Relaxed structures: Pd3CuSe6

In Pd3CuSe6, one Se atom in 24 (site 1 of 2) was replaced by C, S or Cl. All runs used one cell of 40 atoms, in which the atoms and the lattice relaxed.

C substituting for Se (site 1 of 2) in Pd3CuSe6 (R3), 1 in 24, relaxed in r2SCAN:
40
Lattice="-6.4538 -3.7122 5.5842 -6.347 3.6539 -5.4966 0.0027 -7.3746 -5.5467" pbc="T T T"
Se -8.509 -3.455 -7.264
Se -5.282 -5.728 -7.121
Se -5.057 -1.778 -7.121
Pd -6.159 -3.73 -5.917
Cu -3.521 -2.423 -5.123
Se -4.219 -7.453 -4.525
Se -7.392 -5.48 -4.46
Se -1.063 -5.349 -4.499
Se -7.338 -1.929 -4.498
Se -4.124 -0.001 -4.453
Se -10.582 -7.564 -4.424
C -4.669 -3.773 -4.364
Se -10.815 -3.705 -4.409
Se -7.572 1.873 -4.4
Pd -3.477 -5.221 -3.545
Pd -9.588 -5.549 -3.18
Pd -6.354 0.007 -3.24
Pd -6.246 -3.72 -3.032
Pd -3.206 -9.12 -2.874
Se -2.255 -3.819 -1.751
Se -5.399 -9.412 -1.659
Se -5.161 -5.539 -1.676
Se -5.397 -1.767 -1.705
Se -1.883 0.01 -1.685
Se -8.755 -7.295 -1.566
Se -8.451 -3.904 -1.641
Se -11.845 -1.788 -1.6
Se -8.333 -0.003 -1.627
Pd -6.469 -7.419 -0.558
Pd -3.165 -1.832 -0.572
Pd -9.572 -1.969 -0.531
Cu -3.197 -5.554 -0.107
Cu -6.437 -11.049 0.014
Cu -6.415 -0.074 -0.023
Se -7.512 -5.695 1.007
Se -4.152 -3.552 1.086
Se -7.626 -1.884 1.107
Pd -6.407 -3.743 2.248
Pd -6.497 -7.374 2.657
Pd -9.607 -1.916 2.704

C substituting for Se (site 1 of 2) in Pd3CuSe6 (R3), 1 in 24, relaxed in PBEsol:
40
Lattice="-6.4825 -3.7099 5.3914 -6.3579 3.637 -5.2966 -0.0014 -7.3577 -5.3516" pbc="T T T"
Se -8.518 -3.422 -7.047
Se -5.296 -5.724 -6.869
Se -5.058 -1.753 -6.801
Pd -6.226 -3.723 -5.756
Cu -12.824 -7.393 -5.249
Cu -3.452 -2.482 -4.792
Se -4.234 -7.406 -4.39
Se -10.62 -7.541 -4.264
Se -7.459 -5.475 -4.339
Se -1.061 -5.351 -4.342
C -4.753 -3.764 -4.252
Se -7.384 -1.924 -4.346
Se -4.134 -0.065 -4.297
Se -10.843 -3.706 -4.25
Se -7.576 1.858 -4.241
Pd -3.493 -5.167 -3.498
Pd -9.632 -5.546 -3.054
Pd -6.371 -0.01 -3.122
Pd -6.308 -3.72 -2.906
Pd -3.219 -9.088 -2.763
Se -2.259 -3.817 -1.7
Se -5.404 -9.399 -1.587
Se -5.168 -5.543 -1.646
Se -5.426 -1.78 -1.61
Se -8.376 -0.01 -1.558
Se -1.881 0.007 -1.626
Se -8.8 -7.292 -1.474
Se -8.459 -3.933 -1.533
Se -11.879 -1.806 -1.51
Pd -6.487 -7.408 -0.568
Pd -3.17 -1.827 -0.568
Pd -9.597 -1.987 -0.508
Cu -3.223 -5.545 -0.086
Cu -6.441 -0.082 0.01
Se -7.53 -5.66 0.932
Se -4.168 -3.553 1.046
Se -7.641 -1.883 1.083
Pd -6.417 -3.743 2.159
Pd -6.517 -7.372 2.585
Pd -9.644 -1.926 2.625

C substituting for Se (site 1 of 2) in Pd3CuSe6 (R3), 1 in 24, relaxed in HSE06:
40
Lattice="-6.4783 -3.7148 5.5052 -6.3523 3.6425 -5.4065 0 -7.3725 -5.4665" pbc="T T T"
Cu -6.346 -3.68 -10.816
Se -8.535 -3.434 -7.221
Se -5.264 -5.738 -7.003
Se -5.039 -1.773 -6.991
Pd -6.174 -3.735 -5.855
Cu -3.478 -2.45 -4.897
Se -4.216 -7.447 -4.484
Se -10.575 -7.58 -4.36
Se -7.426 -5.428 -4.411
Se -1.081 -5.3 -4.449
Se -7.31 -1.943 -4.426
Se -4.127 0.029 -4.373
C -4.739 -3.788 -4.28
Se -10.87 -3.744 -4.34
Se -7.615 1.841 -4.319
Pd -3.493 -5.245 -3.481
Pd -6.359 0.003 -3.174
Pd -9.614 -5.56 -3.126
Pd -6.309 -3.725 -2.965
Pd -3.233 -9.112 -2.861
Se -5.41 -9.423 -1.656
Se -5.18 -5.514 -1.677
Se -2.253 -3.834 -1.736
Se -5.406 -1.778 -1.693
Se -1.871 0.009 -1.671
Se -8.488 -3.95 -1.571
Se -11.886 -1.811 -1.567
Se -8.35 -0.009 -1.61
Se -8.786 -7.303 -1.544
Pd -6.488 -7.428 -0.588
Pd -3.164 -1.84 -0.59
Pd -9.604 -1.983 -0.528
Cu -3.201 -5.576 -0.06
Cu -6.455 -0.082 0.043
Se -7.489 -5.712 0.983
Se -4.17 -3.522 1.066
Se -7.674 -1.922 1.09
Pd -6.424 -3.75 2.219
Pd -6.515 -7.382 2.614
Pd -9.627 -1.924 2.661

S substituting for Se (site 1 of 2) in Pd3CuSe6 (R3), 1 in 24, relaxed in r2SCAN:
40
Lattice="-6.4276 -3.7136 5.5896 -6.3982 3.6957 -5.5666 -0.0008 -7.4191 -5.5849" pbc="T T T"
Se -5.394 -5.748 -7.273
Se -8.645 -3.541 -7.296
Se -5.131 -1.822 -7.253
Pd -6.381 -3.714 -6.135
Cu -3.293 -1.992 -5.496
Se -10.604 -7.583 -4.516
Se -4.202 -7.556 -4.53
Se -7.401 -5.433 -4.52
Se -0.989 -5.409 -4.529
Se -10.85 -3.715 -4.501
S -4.508 -3.746 -4.495
Se -7.398 -2.002 -4.518
Se -4.164 0.112 -4.516
Se -7.633 1.861 -4.508
Pd -3.245 -5.517 -3.371
Pd -9.617 -5.578 -3.31
Pd -6.4 -0.006 -3.331
Pd -6.397 -3.714 -2.938
Se -5.41 -9.454 -1.698
Se -8.708 -7.287 -1.66
Se -5.162 -5.536 -1.696
Se -8.564 -3.927 -1.674
Se -2.211 -3.878 -1.713
Se -11.871 -1.733 -1.679
Se -5.469 -1.719 -1.693
Se -8.354 0.022 -1.689
Se -1.937 0.03 -1.696
Pd -6.427 -7.423 -0.583
Pd -9.6 -1.89 -0.578
Pd -3.206 -1.852 -0.587
Cu -3.213 -5.565 -0.055
Cu -6.415 -0.005 -0.038
Se -7.431 -5.722 1.057
Se -4.184 -3.566 1.063
Se -7.647 -1.853 1.076
Pd -6.417 -3.72 2.247
Pd -6.433 -7.416 2.666
Pd -9.622 -1.868 2.678
Pd -3.206 -1.838 2.663
Cu -6.421 -3.705 5.544

S substituting for Se (site 1 of 2) in Pd3CuSe6 (R3), 1 in 24, relaxed in PBEsol:
40
Lattice="-6.4124 -3.703 5.4448 -6.3824 3.6843 -5.4222 -0.0012 -7.3979 -5.4408" pbc="T T T"
Se -5.383 -5.741 -7.08
Se -8.626 -3.522 -7.11
Se -5.108 -1.811 -7.058
Pd -6.362 -3.703 -6.001
Cu -3.288 -1.992 -5.31
Se -10.576 -7.56 -4.41
Se -4.192 -7.533 -4.422
Se -7.383 -5.415 -4.414
Se -0.988 -5.394 -4.422
Se -10.824 -3.705 -4.393
S -4.505 -3.735 -4.384
Se -7.381 -1.998 -4.409
Se -4.153 0.108 -4.405
Se -7.614 1.856 -4.4
Pd -3.242 -5.495 -3.314
Pd -6.385 -0.007 -3.266
Pd -9.593 -5.561 -3.246
Pd -6.381 -3.704 -2.843
Se -2.207 -3.877 -1.664
Se -5.398 -9.435 -1.648
Se -8.696 -7.26 -1.608
Se -5.14 -5.518 -1.646
Se -8.542 -3.936 -1.611
Se -11.85 -1.726 -1.628
Se -5.466 -1.71 -1.637
Se -8.329 0.023 -1.639
Se -1.924 0.032 -1.648
Pd -6.412 -7.401 -0.594
Pd -9.577 -1.89 -0.586
Pd -3.198 -1.847 -0.596
Cu -6.407 -11.091 -0.009
Cu -3.204 -5.552 -0.025
Cu -6.402 -0.004 -0.004
Se -7.415 -5.703 1.018
Se -4.172 -3.558 1.029
Se -7.628 -1.847 1.043
Pd -6.4 -3.71 2.167
Pd -6.419 -7.395 2.612
Pd -9.599 -1.862 2.627
Pd -3.198 -1.83 2.612

S substituting for Se (site 1 of 2) in Pd3CuSe6 (R3), 1 in 24, relaxed in HSE06:
40
Lattice="-6.4344 -3.7238 5.5326 -6.3914 3.6957 -5.5009 -0.0028 -7.4149 -5.5139" pbc="T T T"
Cu -6.388 -3.709 -10.998
Se -5.385 -5.752 -7.195
Se -8.651 -3.542 -7.216
Se -5.115 -1.801 -7.166
Pd -6.377 -3.71 -6.084
Cu -6.42 -7.423 -5.488
Cu -9.611 -1.877 -5.487
Cu -3.311 -2.015 -5.3
Se -10.564 -7.598 -4.456
Se -4.167 -7.57 -4.472
Se -7.416 -5.39 -4.467
Se -1.003 -5.366 -4.476
Se -7.356 -2.014 -4.465
Se -4.163 0.158 -4.469
Se -7.658 1.833 -4.455
S -4.549 -3.795 -4.435
Se -10.883 -3.748 -4.44
Pd -9.618 -5.58 -3.255
Pd -3.247 -5.524 -3.315
Pd -6.394 -0.006 -3.289
Pd -6.399 -3.718 -2.909
Se -5.41 -9.466 -1.677
Se -5.165 -5.533 -1.675
Se -8.546 -3.938 -1.658
Se -2.203 -3.889 -1.696
Se -11.879 -1.742 -1.662
Se -5.478 -1.722 -1.682
Se -8.346 0.024 -1.677
Se -1.932 0.037 -1.687
Se -8.729 -7.285 -1.632
Pd -6.437 -7.428 -0.59
Pd -9.595 -1.897 -0.59
Pd -3.206 -1.855 -0.602
Se -7.402 -5.738 1.047
Se -4.196 -3.529 1.051
Se -7.677 -1.885 1.07
Pd -6.421 -3.727 2.231
Pd -6.441 -7.422 2.634
Pd -9.623 -1.874 2.645
Pd -3.209 -1.843 2.626

Cl substituting for Se (site 1 of 2) in Pd3CuSe6 (R3), 1 in 24, relaxed in r2SCAN:
40
Lattice="-6.4329 -3.7273 5.5971 -6.4628 3.7215 -5.6369 -0.0199 -7.3705 -5.5623" pbc="T T T"
Se -5.463 -5.675 -7.291
Se -8.751 -3.513 -7.318
Se -5.183 -1.773 -7.318
Pd -6.499 -3.639 -6.21
Cu -9.686 -1.843 -5.628
Se -7.461 -5.375 -4.59
Se -10.938 -3.685 -4.574
Se -4.213 0.143 -4.571
Se -7.71 1.866 -4.563
Se -10.692 -7.543 -4.528
Se -4.239 -7.513 -4.484
Se -1.001 -5.389 -4.513
Cl -4.373 -3.682 -4.503
Se -7.468 -1.986 -4.517
Pd -9.68 -5.534 -3.382
Pd -6.458 0.012 -3.361
Pd -3.215 -5.541 -3.262
Pd -6.484 -3.699 -2.941
Se -8.644 -3.872 -1.754
Se -5.454 -9.428 -1.67
Se -8.719 -7.23 -1.719
Se -5.21 -5.489 -1.679
Se -11.944 -1.691 -1.744
Se -5.506 -1.698 -1.702
Se -1.978 0.049 -1.702
Se -8.428 0.054 -1.723
Se -2.18 -3.883 -1.634
Pd -6.459 -7.389 -0.577
Pd -9.667 -1.856 -0.625
Pd -3.232 -1.844 -0.575
Cu -9.678 -5.566 -0.083
Cu -6.44 -0.01 -0.066
Se -7.696 -1.857 1.04
Se -7.475 -5.712 1.079
Se -4.223 -3.565 1.058
Pd -6.456 -3.711 2.244
Pd -9.669 -1.869 2.643
Pd -6.44 -7.409 2.685
Pd -3.233 -1.865 2.674
Cu -6.434 -3.743 5.561

Cl substituting for Se (site 1 of 2) in Pd3CuSe6 (R3), 1 in 24, relaxed in PBEsol:
40
Lattice="-6.4202 -3.7163 5.4628 -6.4406 3.7084 -5.4922 -0.0171 -7.3416 -5.4208" pbc="T T T"
Se -5.441 -5.663 -7.096
Se -8.729 -3.495 -7.114
Se -5.153 -1.764 -7.125
Pd -6.469 -3.622 -6.069
Cu -6.442 3.693 -5.497
Cu -9.659 -1.837 -5.446
Se -7.441 -5.354 -4.482
Se -10.91 -3.672 -4.457
Se -4.199 0.143 -4.462
Se -10.662 -7.518 -4.415
Se -4.227 -7.482 -4.372
Se -0.999 -5.364 -4.41
Cl -4.37 -3.68 -4.392
Se -7.446 -1.977 -4.407
Se -7.687 1.863 -4.449
Pd -9.652 -5.512 -3.314
Pd -6.437 0.016 -3.294
Pd -3.204 -5.51 -3.196
Pd -6.458 -3.686 -2.853
Se -8.699 -7.195 -1.667
Se -8.616 -3.874 -1.692
Se -11.915 -1.679 -1.688
Se -8.395 0.053 -1.67
Se -1.961 0.053 -1.65
Se -5.439 -9.403 -1.613
Se -5.185 -5.462 -1.622
Se -2.168 -3.875 -1.574
Se -5.498 -1.687 -1.65
Pd -6.442 -7.359 -0.581
Pd -9.64 -1.855 -0.627
Pd -3.224 -1.835 -0.581
Cu -9.659 -5.562 -0.036
Cu -6.424 -0.013 -0.032
Se -4.218 -3.55 1.024
Se -7.678 -1.849 1.013
Se -7.461 -5.695 1.055
Pd -6.443 -3.699 2.172
Pd -6.425 -7.385 2.643
Pd -9.644 -1.864 2.602
Pd -3.226 -1.86 2.627

Cl substituting for Se (site 1 of 2) in Pd3CuSe6 (R3), 1 in 24, relaxed in HSE06:
40
Lattice="-6.3847 -3.6894 5.4337 -6.6516 3.7446 -5.7043 -0.0851 -7.2788 -5.4639" pbc="T T T"
Se -9.021 -3.407 -7.446
Se -5.635 -5.551 -7.27
Se -5.337 -1.654 -7.317
Pd -6.676 -3.501 -6.318
Cu -9.798 -1.81 -5.605
Cu -3.367 -1.825 -5.6
Cu -6.609 3.696 -5.65
Cu -6.558 -7.279 -5.543
Se -11.153 -3.649 -4.758
Se -7.589 -5.21 -4.712
Se -7.929 1.844 -4.704
Se -10.809 -7.427 -4.6
Se -7.553 -1.922 -4.552
Se -4.339 0.219 -4.62
Se -4.315 -7.409 -4.441
Se -1.067 -5.303 -4.434
Cl -4.426 -3.638 -4.392
Pd -9.799 -5.415 -3.515
Pd -6.586 0.087 -3.418
Pd -3.302 -5.446 -3.204
Pd -6.572 -3.625 -3.045
Se -12.082 -1.592 -1.97
Se -8.796 -7.094 -1.867
Se -8.734 -3.794 -1.932
Se -8.58 0.192 -1.856
Se -5.597 -1.624 -1.785
Se -5.539 -9.332 -1.726
Se -5.33 -5.36 -1.706
Se -2.063 0.124 -1.714
Se -2.195 -3.865 -1.584
Pd -9.768 -1.763 -0.829
Pd -6.533 -7.28 -0.673
Pd -3.293 -1.797 -0.64
Se -7.789 -1.872 0.849
Se -4.262 -3.517 0.944
Se -7.494 -5.678 1.025
Pd -6.489 -3.66 2.118
Pd -9.727 -1.827 2.429
Pd -3.26 -1.867 2.544
Pd -6.412 -7.345 2.571
